Fe22InC6 (Fm-3m)

The starting structure is that of Co22InB6 (Fm-3m), with Co replaced by Fe, and B replaced by C.

Method
VASP relaxed the atoms and the lattice in PBE, with PBE PAW potentials (C, Fe_pv, In_d), a 520 eV cutoff, Gaussian smearing of 0.1 eV and 5×5×5 k-points along the computed cell's own vectors. The spins are collinear and spin–orbit coupling is left out, so no moment has an orbital part. An atom's moment is the part within a sphere round it, so the atoms' moments needn't add up to the cell's. In a test, such moments on V to Ni lay typically 0.2 to 0.4 μB from measured ordered moments.

Computing times, on virtual CPUs of a shared Intel Xeon server
Method | k-points | Work | Runs | Total CPU time
PBE (VASP) | 5×5×5 | 1 cell of 29 atoms, relaxed | 3 | 1.8 h
A total includes any relaxation, mostly from another method's geometry, and further runs for band edges, spin states, other properties or references, whose cells and meshes can differ.

The PBE formation energy is against the pure elements, each relaxed by the same method, and has no fitted corrections. In a test on known compounds, such values lay typically 0.05 eV per atom from measured enthalpies, and over 0.18 in one case of ten.

Results
Property | Method and value
Net spin moment of the 29-atom cell | PBE gives 44.83 μB
Formation energy | PBE gives 0.095 eV/atom
Volume | PBE gives 10.14 Å³ per atom

In PBE the state given has parallel spins, and no gap or one of under 0.1 eV. Its spins started with sizes of 3 μB on Fe. The crystal was relaxed from a start with parallel spins. No other order was tried, so the true one is left open. The relaxation kept the symmetry of the atoms and their starting spins. Any distortions of under 0.02 Å were then averaged out.

As the formation energy is positive, the crystal is unstable against its elements in this method.

Structure
The crystal is cubic (Fm-3m). Its 29-atom cell in POSCAR format:
Fe22InC6
1.0
0 5.2772 5.2772
5.2772 0 5.2772
5.2772 5.2772 0
C Fe In
6 22 1
Direct
0.7191 0.7191 0.2809
0.2809 0.7191 0.2809
0.7191 0.2809 0.2809
0.2809 0.2809 0.7191
0.7191 0.2809 0.7191
0.2809 0.7191 0.7191
0.75 0.75 0.75
0.25 0.25 0.25
0.6161 0.6161 0.1518
0.6161 0.1518 0.6161
0.1518 0.6161 0.6161
0.6161 0.6161 0.6161
0.3839 0.3839 0.8482
0.3839 0.8482 0.3839
0.8482 0.3839 0.3839
0.3839 0.3839 0.3839
0 0 0.3458
0.6542 0 0.3458
0 0.6542 0.3458
0.6542 0.3458 0
0 0.3458 0
0 0.3458 0.6542
0.3458 0.6542 0
0.3458 0 0.6542
0.3458 0 0
0 0 0.6542
0 0.6542 0
0.6542 0 0
0 0 0

Spin moments in μB, in the same order of atoms:
PBE: −0.12 −0.12 −0.12 −0.12 −0.12 −0.12 2.88 2.88 1.74 1.74 1.74 1.74 1.74 1.74 1.74 1.74 2.23 2.23 2.23 2.23 2.23 2.23 2.23 2.23 2.23 2.23 2.23 2.23 −0.14